Computed properties of MgY5Mn3Ni3 (Imm2)

This crystal was built from MgSc5Cu6 (Immm) by replacing 50% of the Cu by Ni in an ordered pattern, then replacing Cu by Mn, then replacing Sc by Y.

Method
Structure relaxed by PBEsol in our DFT code. Also run on that structure: the hybrid HISS (our DFT code). Relaxed separately: the machine-learned potential MACE-MPA-0.

Computing times, on virtual CPUs of a shared AMD EPYC server
Method | k-points | One run
PBEsol (our DFT code) | 8×8×8 | 3.2 min on 2 CPUs
r2SCAN (VASP) | 8×8×8 | not given
HISS (our DFT code) | 8×8×8 | 5 min on 16 CPUs
MACE-MPA-0 | n/a | under 1 s on 1 CPU
PBEsol+DMFT (w2dynamics) | 8×8×8 | not given
One run is the wall time to compute the 12-atom cell from scratch, at fixed geometry with those k-points, plus any analysis of its bands, orbitals and charges, which differs between methods. DMFT's k-points and times are for primitive cells, which can have fewer atoms, and one run covers its bands and all the iterations of its loop.

A machine-learned potential finds that this structure, once disturbed, distorts and gains at least 86 meV per atom. The formation energy's elemental references include antiferromagnetic fcc Mn. HISS tends to make a metal's bands too wide and its moments too large, so a GGA is often nearer to measurement. HISS is a doubly range-separated hybrid on PBE, with exact exchange only at middle range. Bulk MgY5Mn3Ni3 was computed with parallel spins. At its relaxed geometry under PBEsol, the lower of two antiparallel starts ends within 15 meV per magnetic atom, so the true order is left open.

Properties
Formation energy (eV/atom): PBEsol gives 0.086, MACE-MPA-0 gives −0.002
Spin moment per atom (μB): PBEsol gives 0.81, HISS gives 1.17
Volume per atom (Å³): PBEsol gives 19.02, MACE-MPA-0 gives 20.33
Bulk modulus (GPa): MACE-MPA-0 gives 56

It has no band gap in PBEsol. It has none in HISS either. Dynamical mean-field theory (PBEsol+DMFT in w2dynamics; U = 6 eV and J = 0.76 eV on Mn d; U = 8.5 eV and J = 0.93 eV on Ni d) describes the paramagnet at 600 K. Such results depend on U and J. The paramagnet is a bad metal, in which d electrons of Mn scatter too strongly to form quasiparticles, so it has no mass enhancement. It has unscreened d moments of up to 3.2 μB.

Stability
At 0 K, MACE-MPA-0 finds a vibration that is very soft or unstable. In PBEsol it is unstable against its elements.

Structure
The crystal is orthorhombic (Imm2). Its primitive cell in POSCAR format:
MgY5Mn3Ni3
1.0
-4.7525 0 0
0 6.7117 0
2.3763 -3.3559 -7.1549
Mg Y Ni Mn
1 5 3 3
Direct
0 0.4955 0
0 0.9982 0
0.6605 0.6621 0.321
0.3395 0.3411 0.679
0.3297 0.8311 0.6594
0.6703 0.1717 0.3406
0.5 0.7541 0
0.8374 0.0895 0.6748
0.1626 0.4147 0.3252
0.5 0.2503 0
0.1607 0.9066 0.3214
0.8393 0.5852 0.6786